Relaxed structures: Fe2CoSn3

In Fe2CoSn3, a fraction x of the Co atoms was replaced by Ni. Every composition used one cell of 12 atoms with 2 of these sites, and the atoms and the lattice relaxed.

Fe4CoNiSn6 (Immm), spin-polarized, relaxed in r2SCAN (doubtful):
{"group": "Immm", "cell": {"a": 5.256, "b": 8.932, "c": 9.276}, "sites": [["Co", "2d", 0, 0.5, 0], ["Fe", "8m", 0.2467, 0.5, 0.2458], ["Ni", "2a", 0, 0, 0], ["Sn", "2b", 0, 0.5, 0.5], ["Sn", "2c", 0, 0, 0.5], ["Sn", "8l", 0, 0.2461, 0.1662]]}

Fe2NiSn3 (Cmmm), spin-polarized, relaxed in PBEsol:
{"group": "Cmmm", "cell": {"a": 5.152, "b": 9.181, "c": 4.291}, "sites": [["Fe", "4e", 0.25, 0.25, 0], ["Ni", "2a", 0, 0, 0], ["Sn", "2b", 0, 0.5, 0], ["Sn", "4j", 0, 0.1664, 0.5]]}
